Relaxed structures: CO2

In CO2, every O atom was replaced by S or Se. Each began in the structure of CO2, and the atoms and the lattice relaxed within its symmetry.

CS2 (Ima2), unstable to distortion according to a learned potential, relaxed in PBEsol (VASP):
{"group": "Ima2", "cell": {"a": 10.091, "b": 8.917, "c": 5.072}, "sites": [["C", "8c", 0.0945, 0.1618, 0.9891], ["S", "4a", 0, 0, 0.1543], ["S", "4b", 0.25, 0.0655, 0.0716], ["S", "8c", 0.0376, 0.1692, 0.6507]]}

CSe2 (Ima2), relaxed in PBEsol (VASP):
{"group": "Ima2", "cell": {"a": 10.629, "b": 9.787, "c": 5.438}, "sites": [["C", "8c", 0.0836, 0.1659, 0.9874], ["Se", "4a", 0, 0, 0.1599], ["Se", "4b", 0.25, 0.078, 0.0656], ["Se", "8c", 0.0156, 0.1717, 0.6525]]}
